Relaxed structures: IrCu4Al5

One point defect at a time was put into IrCu4Al5: Al vacancy (8-fold site); Cu vacancy. The perfect cell has 30 atoms. Its lattice was held, and the atoms relaxed.

IrCu4Al5 (P4/m), relaxed in PBEsol (Quantum ESPRESSO):
{"group": "P4/m", "cell": {"a": 6.587, "c": 2.985}, "sites": [["Al", "1a", 0, 0, 0], ["Al", "4j", 0.1948, 0.4011, 0], ["Cu", "4k", 0.0995, 0.7038, 0.5], ["Ir", "1d", 0.5, 0.5, 0.5]]}

A neutral Al vacancy (8-fold site) in IrCu4Al5 (P4/m), 30-atom cell, relaxed in PBEsol (Quantum ESPRESSO):
{"group": "P4/m", "cell": {"a": 6.587, "c": 8.954}, "sites": [["Al", "2g", 0, 0, 0.3417], ["Al", "4j", 0.1908, 0.4136, 0], ["Al", "8l", 0.1927, 0.4018, 0.3259], ["Cu", "4k", 0.1038, 0.691, 0.5], ["Cu", "8l", 0.0972, 0.7326, 0.1536], ["Ir", "1d", 0.5, 0.5, 0.5], ["Ir", "2h", 0.5, 0.5, 0.1671]]}

A neutral Cu vacancy in IrCu4Al5 (P4/m), 30-atom cell, relaxed in PBEsol (Quantum ESPRESSO):
29
Lattice="6.5873 0 0 0 6.5873 0 0 0 8.9536" pbc="T T T"
Al 3.961 1.235 0.023
Al 5.284 4 0.045
Al 2.728 5.311 0.061
Al 6.507 6.574 0.06
Cu 1.956 0.647 1.492
Cu 5.917 1.974 1.492
Ir 3.276 3.255 1.492
Cu 0.675 4.618 1.492
Al 5.284 4 2.94
Al 2.728 5.311 2.924
Al 6.507 6.574 2.924
Al 3.961 1.235 2.961
Al 1.286 2.635 2.998
Cu 1.922 0.626 4.429
Cu 0.683 4.66 4.435
Cu 5.921 1.978 4.452
Ir 3.309 3.289 4.468
Cu 4.632 5.933 4.496
Al 0.011 0.015 5.969
Al 3.917 1.291 5.969
Al 1.29 2.642 5.969
Al 5.327 3.944 5.969
Al 2.631 5.297 5.969
Cu 4.632 5.933 7.442
Cu 1.922 0.626 7.509
Cu 5.921 1.978 7.486
Ir 3.309 3.289 7.47
Cu 0.683 4.66 7.504
Al 1.286 2.635 8.94
